Relaxed structures: HfZrNb2N4

In HfZrNb2N4, every Zr atom was replaced by Ti or Mo. Each began in the structure of HfZrNb2N4, and the atoms and the lattice relaxed within its symmetry.

HfTiNb2N4 (Pmm2), relaxed in PBEsol (Quantum ESPRESSO):
{"group": "Pmm2", "cell": {"a": 2.989, "b": 5.4, "c": 5.162}, "sites": [["Hf", "1d", 0.5, 0.5, 0.1661], ["N", "2g", 0, 0.2474, 0.3375], ["N", "2h", 0.5, 0.2497, 0.8288], ["Nb", "1a", 0, 0, 0.9971], ["Nb", "1c", 0.5, 0, 0.5016], ["Ti", "1b", 0, 0.5, 0.6693]]}

HfMoNb2N4 (Pmm2), held on the lattice of HfZrNb2N4, relaxed in PBEsol (Quantum ESPRESSO):
{"group": "Pmm2", "cell": {"a": 3.034, "b": 5.504, "c": 5.256}, "sites": [["Hf", "1d", 0.5, 0.5, 0.1669], ["Mo", "1b", 0, 0.5, 0.6738], ["N", "2g", 0, 0.2477, 0.3369], ["N", "2h", 0.5, 0.2498, 0.8267], ["Nb", "1a", 0, 0, 0.9985], ["Nb", "1c", 0.5, 0, 0.5003]]}
